Relaxed structures: Ga3BP4

In Ga3BP4, one Ga atom in 12 (site 2 of 2) was replaced by Si, Cd or Sn. All runs used one cell of 32 atoms, in which the atoms and the lattice relaxed.

Si substituting for Ga (site 2 of 2) in Ga3BP4 (P-4m2), 1 in 12, relaxed in r2SCAN:
{"group": "I-4m2", "cell": {"a": 7.369, "c": 20.962}, "sites": [["B", "2c", 0, 0.5, 0.25], ["B", "2d", 0, 0.5, 0.75], ["B", "4e", 0, 0, 0.2515], ["Ga", "2b", 0, 0, 0.5], ["Ga", "4f", 0, 0.5, 0.0026], ["Ga", "16j", 0.2468, 0.2499, 0.1343], ["P", "8i", 0, 0.2446, 0.9356], ["P", "8i", 0, 0.2484, 0.2024], ["P", "8i", 0, 0.2485, 0.4323], ["P", "8i", 0, 0.2543, 0.6998], ["Si", "2a", 0, 0, 0]]}

Si substituting for Ga (site 2 of 2) in Ga3BP4 (P-4m2), 1 in 12, relaxed in PBEsol:
{"group": "I-4m2", "cell": {"a": 7.334, "c": 20.934}, "sites": [["B", "2c", 0, 0.5, 0.25], ["B", "2d", 0, 0.5, 0.75], ["B", "4e", 0, 0, 0.2517], ["Ga", "2b", 0, 0, 0.5], ["Ga", "4f", 0, 0.5, 0.0026], ["Ga", "16j", 0.2467, 0.2496, 0.1346], ["P", "8i", 0, 0.245, 0.9354], ["P", "8i", 0, 0.2483, 0.2031], ["P", "8i", 0, 0.2483, 0.4322], ["P", "8i", 0, 0.2541, 0.7005], ["Si", "2a", 0, 0, 0]]}

Cd substituting for Ga (site 2 of 2) in Ga3BP4 (P-4m2), 1 in 12, spin-polarized, relaxed in r2SCAN:
{"group": "I-4m2", "cell": {"a": 7.323, "c": 21.641}, "sites": [["B", "2c", 0, 0.5, 0.25], ["B", "2d", 0, 0.5, 0.75], ["B", "4e", 0, 0, 0.2475], ["Cd", "2a", 0, 0, 0], ["Ga", "2b", 0, 0, 0.5], ["Ga", "4f", 0, 0.5, 0.5005], ["Ga", "16j", 0.2462, 0.2466, 0.3661], ["P", "8i", 0, 0.2447, 0.7022], ["P", "8i", 0, 0.25, 0.4341], ["P", "8i", 0, 0.2524, 0.1993], ["P", "8i", 0, 0.2617, 0.9279]]}

Cd substituting for Ga (site 2 of 2) in Ga3BP4 (P-4m2), 1 in 12, spin-polarized, relaxed in PBEsol:
{"group": "I-4m2", "cell": {"a": 7.289, "c": 21.585}, "sites": [["B", "2c", 0, 0.5, 0.25], ["B", "2d", 0, 0.5, 0.75], ["B", "4e", 0, 0, 0.2474], ["Cd", "2a", 0, 0, 0], ["Ga", "2b", 0, 0, 0.5], ["Ga", "4f", 0, 0.5, 0.5005], ["Ga", "16j", 0.2462, 0.2464, 0.3657], ["P", "8i", 0, 0.245, 0.703], ["P", "8i", 0, 0.25, 0.4339], ["P", "8i", 0, 0.2524, 0.2], ["P", "8i", 0, 0.2607, 0.928]]}

Sn substituting for Ga (site 2 of 2) in Ga3BP4 (P-4m2), 1 in 12, spin-polarized, relaxed in r2SCAN:
{"group": "I-4m2", "cell": {"a": 7.423, "c": 21.164}, "sites": [["B", "2c", 0, 0.5, 0.25], ["B", "2d", 0, 0.5, 0.75], ["B", "4e", 0, 0, 0.2492], ["Ga", "2b", 0, 0, 0.5], ["Ga", "4f", 0, 0.5, 0.0017], ["Ga", "16j", 0.2446, 0.2487, 0.3641], ["P", "8i", 0, 0.2482, 0.7024], ["P", "8i", 0, 0.2488, 0.4331], ["P", "8i", 0, 0.2509, 0.201], ["P", "8i", 0, 0.2638, 0.9289], ["Sn", "2a", 0, 0, 0]]}

Sn substituting for Ga (site 2 of 2) in Ga3BP4 (P-4m2), 1 in 12, spin-polarized, relaxed in PBEsol:
{"group": "I-4m2", "cell": {"a": 7.391, "c": 21.103}, "sites": [["B", "2c", 0, 0.5, 0.25], ["B", "2d", 0, 0.5, 0.75], ["B", "4e", 0, 0, 0.249], ["Ga", "2b", 0, 0, 0.5], ["Ga", "4f", 0, 0.5, 0.0018], ["Ga", "16j", 0.2446, 0.2489, 0.3638], ["P", "8i", 0, 0.2483, 0.703], ["P", "8i", 0, 0.2487, 0.4329], ["P", "8i", 0, 0.2509, 0.2018], ["P", "8i", 0, 0.2647, 0.9285], ["Sn", "2a", 0, 0, 0]]}
